Relaxed structures: Rb2Cd2OSe2

One point defect at a time was put into Rb2Cd2OSe2: O vacancy; Rb vacancy; Cd vacancy. The perfect cell has 28 atoms. Its lattice was held, and the atoms relaxed.

A neutral O vacancy in Rb2Cd2OSe2 (C2/m), 28-atom cell, relaxed in r2SCAN:
{"group": "C2/m", "cell": {"a": 15.711, "b": 8.598, "c": 13.208, "beta": 121.25}, "sites": [["Cd", "4i", 0.0284, 0, 0.128], ["Cd", "4i", 0.0409, 0.5, 0.181], ["Cd", "8j", 0.0322, 0.243, 0.6778], ["O", "2b", 0, 0.5, 0], ["O", "4h", 0, 0.244, 0.5], ["Rb", "4i", 0.1466, 0.5, 0.5499], ["Rb", "4i", 0.1514, 0, 0.5538], ["Rb", "8j", 0.1607, 0.2772, 0.052], ["Se", "4i", 0.1278, 0, 0.8181], ["Se", "4i", 0.1301, 0.5, 0.804], ["Se", "8j", 0.1305, 0.2376, 0.2955]]}

A neutral O vacancy in Rb2Cd2OSe2 (C2/m), 28-atom cell, relaxed in PBEsol:
{"group": "C2/m", "cell": {"a": 15.608, "b": 8.504, "c": 13.085, "beta": 121.47}, "sites": [["Cd", "4i", 0.028, 0, 0.1274], ["Cd", "4i", 0.0413, 0.5, 0.1826], ["Cd", "8j", 0.0322, 0.2428, 0.6792], ["O", "2b", 0, 0.5, 0], ["O", "4h", 0, 0.2441, 0.5], ["Rb", "4i", 0.1454, 0.5, 0.551], ["Rb", "4i", 0.1508, 0, 0.5551], ["Rb", "8j", 0.1596, 0.2775, 0.0523], ["Se", "4i", 0.1286, 0, 0.8209], ["Se", "4i", 0.131, 0.5, 0.8057], ["Se", "8j", 0.1308, 0.2358, 0.2963]]}

A neutral Rb vacancy in Rb2Cd2OSe2 (C2/m), 28-atom cell, relaxed in r2SCAN:
27
Lattice="0 8.5977 0 4.0937 -4.2989 -6.7047 -9.1144 -4.2989 -6.7419" pbc="T T T"
Rb -5.551 -6.453 -11.477
Rb -5.551 -2.145 -11.477
Rb -1.939 0 -8.687
Se -5.487 -4.299 -8.573
Se -5.481 0 -8.553
Se 1.111 -2.111 -8.486
Se 1.111 2.111 -8.486
Cd 2.024 -4.299 -7.251
Cd -4.475 -2.19 -7.305
Cd -4.475 2.19 -7.305
Cd 2.078 0 -7.175
O -9.066 0 -6.76
O -2.575 -1.959 -6.478
O -2.575 1.959 -6.478
Cd -0.51 -2.172 -6.268
Cd -0.51 2.172 -6.268
Cd -7.071 4.299 -6.31
Cd -7.017 0 -6.227
Se -6.124 -2.19 -5.002
Se -6.124 2.19 -5.002
Se 0.5 0 -4.932
Se 0.481 4.299 -4.944
Rb -3.079 4.299 -4.772
Rb -3.245 0 -4.563
Rb 0.571 2.163 -2.013
Rb 0.571 6.435 -2.013
O -0.014 0 -0.054

A neutral Rb vacancy in Rb2Cd2OSe2 (C2/m), 28-atom cell, relaxed in PBEsol:
27
Lattice="0 8.5043 0 4.074 -4.2521 -6.6563 -9.011 -4.2521 -6.6568" pbc="T T T"
Rb -5.446 -6.383 -11.375
Rb -5.446 -2.122 -11.375
Rb -1.917 0 -8.585
Se -5.429 -4.252 -8.499
Se -5.42 0 -8.476
Se 1.098 -2.087 -8.426
Se 1.098 2.087 -8.426
Cd 2.006 -4.252 -7.191
Cd -4.428 -2.168 -7.226
Cd -4.428 2.168 -7.226
Cd 2.065 0 -7.12
O -8.959 0 -6.685
O -2.537 -1.93 -6.39
O -2.537 1.93 -6.39
Cd -0.476 -2.147 -6.208
Cd -6.914 0 -6.16
Cd -0.476 2.147 -6.208
Cd -6.971 4.252 -6.243
Se -6.035 -2.168 -4.93
Se 0.533 0 -4.879
Se -6.035 2.168 -4.93
Se 0.507 4.252 -4.891
Rb -3.02 4.252 -4.733
Rb -3.189 0 -4.517
Rb 0.551 2.138 -1.987
Rb 0.551 6.366 -1.987
O -0.016 0 -0.058

A neutral Cd vacancy in Rb2Cd2OSe2 (C2/m), 28-atom cell, spin-polarized, relaxed in r2SCAN:
27
Lattice="0 8.5977 0 4.0937 -4.2989 -6.7047 -9.1144 -4.2989 -6.7419" pbc="T T T"
Rb -5.467 -6.36 -11.469
Rb -5.467 -2.238 -11.469
Rb -2.015 -4.299 -8.726
Se -5.343 0 -8.744
Rb -1.91 0 -8.732
Se -5.493 -4.299 -8.491
Se 1.073 -2.211 -8.512
Se 1.073 2.211 -8.512
Cd 1.782 0 -7.282
Cd 2.099 -4.299 -7.156
Cd -4.618 -2.033 -7.229
Cd -4.618 2.033 -7.229
O 3.863 0 -6.803
O -2.539 -2.149 -6.738
O -2.539 2.149 -6.738
O -9.057 4.299 -6.716
Cd -0.512 -2.179 -6.169
Cd -0.512 2.179 -6.169
Cd -7.012 4.299 -6.141
Se -6.078 -2.123 -4.973
Se -6.078 2.123 -4.973
Se 0.436 0 -4.885
Se 0.498 4.299 -4.889
Rb -3.141 4.299 -4.792
Rb -3.106 0 -4.732
Rb 0.719 2.221 -1.879
Rb 0.719 6.377 -1.879

A neutral Cd vacancy in Rb2Cd2OSe2 (C2/m), 28-atom cell, spin-polarized, relaxed in PBEsol:
27
Lattice="0 8.5043 0 4.074 -4.2521 -6.6563 -9.011 -4.2521 -6.6568" pbc="T T T"
Rb -5.365 -6.233 -11.403
Rb -5.365 -2.272 -11.403
Se -5.276 0 -8.675
Rb -1.882 0 -8.652
Rb -1.999 -4.252 -8.63
Se 1.033 -2.189 -8.456
Se 1.033 2.189 -8.456
Se -5.446 -4.252 -8.393
Cd -4.574 -2.008 -7.159
Cd 1.869 0 -7.221
Cd -4.574 2.008 -7.159
Cd 2.085 -4.252 -7.112
O -2.499 -2.13 -6.68
O 3.862 0 -6.711
O -2.499 2.13 -6.68
O -8.961 4.252 -6.623
Cd -0.466 -2.142 -6.139
Cd -0.466 2.142 -6.139
Cd -6.924 4.252 -6.05
Se -5.979 -2.091 -4.904
Se -5.979 2.091 -4.904
Se 0.513 4.252 -4.854
Se 0.44 0 -4.842
Rb -3.078 4.252 -4.759
Rb -3.04 0 -4.692
Rb 0.693 2.268 -1.768
Rb 0.693 6.236 -1.768
